RbTlSb2S4 (C2)

This crystal was modelled from RbKSb2S4 (C2) by replacing K by Tl.

How was it computed?
r2SCAN: meta-GGA DFT (our DFT code), gave the structure
HSE06: hybrid DFT (our DFT code), relaxed for itself
PBEsol: plane-wave DFT (our DFT code), relaxed for itself

Computing times, on virtual CPUs of a shared AMD EPYC server
Method | k-points | One run
r2SCAN (our DFT code) | 4×4×4 | 66 s on 1 CPU
r2SCAN (VASP) | 4×4×4 | not given
PBEsol (our DFT code) | 4×4×4 | 28 s on 1 CPU
MS2 (VASP) | 4×4×4 | not given
HSE06 (our DFT code) | 4×4×4 | 2 min on 2 CPUs
r2SCANh+SOC (our DFT code) | 3×3×3 | 2.5 min on 6 CPUs
One run is the wall time to compute the 8-atom cell from scratch, at fixed geometry with those k-points, plus any analysis of its bands, orbitals and charges, which differs between methods. Semilocal runs correct the energies, forces and stresses of r2SCANh+SOC (our DFT code) for a coarse k-mesh, and a single run's time leaves them out.

Spin-orbit coupling is left out of the properties listed below, though the crystal holds Sb and Tl. The formation energy's elemental references include the S8 molecule.

Where are the atoms?
The crystal is monoclinic (C2). Its primitive cell in POSCAR format:
RbTlSb2S4
1.0
-6.4746 -0.2473 0.0406
0.0875 -6.4787 0.0406
2.5211 2.6549 5.8682
S Tl Rb Sb
4 1 1 2
Direct
0.7582 0.6261 0.4663
0.3739 0.2418 0.5337
0.908 0.478 0.9692
0.522 0.092 0.0308
0.2752 0.7248 0.5
0.012 0.988 0
0.5473 0.4527 0
0.7331 0.2669 0.5

Rb has 6 S at 3.30 to 3.32 Å; Tl has 6 S at 3.25 to 3.33 Å; Sb has 4 S at 2.44 to 2.77 Å.

What does the calculation predict?
Property | r2SCAN | HSE06 | PBEsol
Band gap (eV) | 1.61 | 2.10 | 1.04
Formation energy (eV/atom) | −0.644 | −0.573 | −0.524
Volume per atom (Å³) | 30.95 | 32.24 | 29.27
Harmonic-mean electron mass (m_e) | 0.650 | n/a | 0.637
Harmonic-mean hole mass (m_e) | 0.70 | n/a | 0.52
Highest TO phonon at Γ (cm⁻¹) | 335 | 348 | 320

In r2SCAN the gap is direct; the valence edge is mainly S p.

What is known of its stability?
At 0 K, r2SCAN finds no imaginary vibration at the zone centre, though PBEsol finds almost no stiffness against one strain.